Tetragonal InSn3 from first principles

InSn3 was derived from Sn (I41/amd) by replacing 25% of the Sn by Pb in an ordered pattern, then replacing Pb by In.

Method
We optimised the atoms and lattice with plane-wave r2SCAN in our DFT code, keeping the symmetry. For comparison we relaxed it with PBEsol (our DFT code), the machine-learned potential MACE-MPA-0 and rVV10 (VASP).

Computing times, on virtual CPUs of a shared AMD EPYC server
Method | k-points | One run
r2SCAN (our DFT code) | 7×7×7 | 2.8 min on 1 CPU
r2SCAN (VASP) | 7×7×7 | not given
PBEsol (our DFT code) | 7×7×7 | 72 s on 1 CPU
rVV10 (VASP) | 7×7×7 | not given
LAK (VASP) | 7×7×7 | not given
HSE12+SOC (our DFT code) | 6×6×6 | 9.1 min on 16 CPUs
HSE06 (our DFT code) | 6×6×6 | 2.5 min on 8 CPUs
MACE-MPA-0 | n/a | under 1 s on 1 CPU
One run is the wall time to compute the 8-atom cell from scratch, at fixed geometry with those k-points, plus any analysis of its bands, orbitals and charges, which differs between methods.

The density of states is a broadened average over interpolated bands, and can be 20% or more from the value at the Fermi level itself. A review of the runs doubts the density of states, as the k-mesh, or the interpolation on it, may be too coarse.

Structure
The crystal is tetragonal, I-42d (No. 122), with a = 8.309 Å, c = 6.346 Å. Its sites are In 4a (0, 0, 0); Sn 4b (0, 0, 1/2), 8d (0.255, 1/4, 0.125).

Properties
Formation energy (eV/atom): r2SCAN gives 0.085, PBEsol gives −0.016, MACE-MPA-0 gives 0.030, rVV10 gives 0.027
Volume per atom (Å³): r2SCAN gives 27.38, PBEsol gives 26.61, MACE-MPA-0 gives 28.25, rVV10 gives 29.42
Bulk modulus (GPa): MACE-MPA-0 gives 39
Density of states at E_F (states/eV per atom): r2SCAN gives 0.40, PBEsol gives 0.42, rVV10 gives 0.51
Highest phonon at Γ (cm⁻¹): PBEsol gives 145, MACE-MPA-0 gives 125

It has no band gap in r2SCAN, and the states at the Fermi level are mainly Sn p. It has none in HSE12+SOC or HSE06 either.

Stability
At 0 K, MACE-MPA-0 finds no imaginary vibration in a supercell of 64 atoms. In r2SCAN it is unstable against its elements.